Magnetic moments of Ca2Fe3Ge2 (Pmma)

The starting structure is that of Ca2Ni3Ge2 (Pmma), with Ni replaced by Fe.

Method
VASP relaxed the atoms and the lattice in PBE, with PBE PAW potentials (Ca_pv, Fe_pv, Ge_d), a 520 eV cutoff, Gaussian smearing of 0.1 eV and 3×7×4 k-points along the computed cell's own vectors. The spins are collinear and spin–orbit coupling is left out, so no moment has an orbital part. An atom's moment is the part within a sphere round it, so the atoms' moments needn't add up to the cell's. In a test, such moments on V to Ni lay typically 0.2 to 0.4 μB from measured ordered moments. In a test, a search of spin orders like the one below ended with antiparallel spins for three in four known antiferromagnets, and with parallel ones for seven in eight ferromagnets.

Computing times, on virtual CPUs of a shared Intel Xeon server
Method | k-points | Work | Runs | Total CPU time
PBE (VASP) | 3×7×4 | 1 cell of 14 atoms, relaxed | 6 | 9.7 h
A total includes any relaxation, mostly from another method's geometry, and further runs for band edges, spin states, other properties or references, whose cells and meshes can differ.

The PBE formation energy is against the pure elements, each relaxed by the same method, and has no fitted corrections. In a test on known compounds, such values lay typically 0.05 eV per atom from measured enthalpies, and over 0.18 in one case of ten. It doesn't show whether the crystal is stable against other compounds.

Structure
The crystal is orthorhombic, Pmma (No. 51), with a = 8.941 Å, b = 4.011 Å, c = 7.371 Å. These and the sites are of the conventional cell, and the computed one has 14 atoms.

Element | Site | Position | Spin moment in PBE (μB)
Ca | 2e | 3/4, 0, 0.1854 | −0.07
Ca | 2d | 0, 1/2, 1/2 | −0.07
Fe | 2f | 1/4, 1/2, 0.1801 | 2.20
Fe | 4i | 0.0892, 0, 0.1394 | 1.68
Ge | 2e | 1/4, 0, 0.4013 | −0.05
Ge | 2b | 0, 1/2, 0 | −0.07

Results
Property | Method and value
Net spin moment of the 14-atom cell | PBE gives 10.41 μB
Formation energy | PBE gives −0.237 eV/atom
Volume | PBE gives 18.88 Å³ per atom

In PBE the state given has parallel spins, and no gap or one of under 0.1 eV. Its spins started with sizes of 3 μB on Fe. The crystal was first relaxed from a start with parallel spins, and two other patterns of signs were then tried at that geometry. The first state is the one given. The nearest other had antiparallel spins that cancel, and lay 3 meV per atom of Fe above it. So small a difference leaves the true order open. The relaxation kept the symmetry of the atoms and their starting spins. Any distortions of under 0.02 Å were then averaged out.